Relaxed structures: Ge

Biaxial strain was applied to pure Ge in the (111) plane. Positive strain is tensile. The atoms and the rest of the lattice relaxed, so that the only stress is the imposed one.

Ge (Ia-3), -1% biaxial strain in the (111) plane, relaxed in PBEsol (GPAW):
{"group": "R-3", "cell": {"a": 9.73, "c": 6.061}, "sites": [["Ge", "6c", 0, 0, 0.2975], ["Ge", "18f", 0.029, 0.2651, 0.7667]]}

Ge (Ia-3), -2% biaxial strain in the (111) plane, relaxed in PBEsol (GPAW):
{"group": "R-3", "cell": {"a": 9.632, "c": 6.104}, "sites": [["Ge", "6c", 0, 0, 0.2993], ["Ge", "18f", 0.0276, 0.2649, 0.7682]]}

Ge (Ia-3), -3% biaxial strain in the (111) plane, relaxed in PBEsol (GPAW):
{"group": "R-3", "cell": {"a": 9.534, "c": 6.151}, "sites": [["Ge", "6c", 0, 0, 0.3012], ["Ge", "18f", 0.026, 0.2649, 0.7696]]}

Ge (Ia-3), -3% biaxial strain in the (111) plane, other dimensions held, relaxed in PBEsol (GPAW):
{"group": "R-3", "cell": {"a": 9.534, "c": 6.019}, "sites": [["Ge", "6c", 0, 0, 0.2974], ["Ge", "18f", 0.0266, 0.2644, 0.7677]]}
